PbCd2V2O8 (R-3m)

The starting structure is that of Pb3V2O8 (R-3m), with the Pb on one of its sites replaced by Cd.

Method
VASP relaxed the atoms and the lattice in PBE+U, with PBE PAW potentials (O, V_pv, Cd, Pb_d), a 520 eV cutoff, Gaussian smearing of 0.05 eV, U = 3.25 eV on V d and 5×5×5 k-points along the computed cell's own vectors. r2SCAN was run once at that geometry, with no U, from the same starting spins. The spins are collinear and spin–orbit coupling is left out, so no moment has an orbital part. An atom's moment is the part within a sphere round it, so the atoms' moments needn't add up to the cell's.

Computing times, on virtual CPUs of a shared Intel Xeon server
Method | k-points | Work | Runs | Total CPU time
PBE+U (VASP) | 5×5×5 | 1 cell of 13 atoms, relaxed | 5 | 2.3 h
r2SCAN (VASP) | 5×5×5 | 1 cell of 13 atoms, fixed geometry | 1 | 30 min
A total includes any relaxation, mostly from another method's geometry, and further runs for band edges, spin states, other properties or references, whose cells and meshes can differ.

A machine-learned potential finds that the relaxed structure, once disturbed, distorts and gains about 56 meV per atom or more. The PBE+U formation energy is against the pure elements, each relaxed by the same method but with no U on V. It includes the fitted corrections of Wang et al. (2021) that the Materials Project uses: −0.687 eV for each O and −1.700 eV for each V. In a test on known compounds, such values lay typically 0.05 eV per atom from measured enthalpies, and over 0.18 in one case of ten. It doesn't show whether the crystal is stable against other compounds.

Results
Net spin moment of the 13-atom cell: PBE+U gives 0.00 μB, r2SCAN gives 0.00 μB
Formation energy: PBE+U gives −1.924 eV/atom
Volume: PBE+U gives 13.81 Å³ per atom

In PBE+U the state given has no atom with a moment of 0.1 μB or more, and a gap at the computed k-points. Its spins started with sizes of 3 μB on V. The crystal was first relaxed from a start with parallel spins, and two other patterns of signs were then tried at that geometry. Both ended with much the same moments as the first. An order that wasn't tried may lie lower. The relaxation kept the symmetry of the atoms and their starting spins. Any distortions of under 0.02 Å were then averaged out.

Structure
The crystal is trigonal (R-3m). Its 13-atom cell in fractional coordinates:
a, b, c = 5.804, 5.804, 7.006 Å; α, β, γ = 114.47°, 114.47°, 60°
O 0.6906 0.6906 0.0718
O 0.3094 0.3094 0.9282
O 0.7298 0.2354 0.695
O 0.7298 0.7298 0.695
O 0.2354 0.7298 0.695
O 0.2702 0.2702 0.305
O 0.2702 0.7646 0.305
O 0.7646 0.2702 0.305
V 0.5967 0.5967 0.79
V 0.4033 0.4033 0.21
Cd 0.8089 0.8089 0.4266
Cd 0.1911 0.1911 0.5734
Pb 0 0 0

Spin moments in μB, in the same order of atoms:
PBE+U: 0.00 0.00 0.00 0.00 0.00 0.00 0.00 0.00 0.00 0.00 0.00 0.00 0.00
r2SCAN: 0.00 0.00 0.00 0.00 0.00 0.00 0.00 0.00 0.00 0.00 0.00 0.00 0.00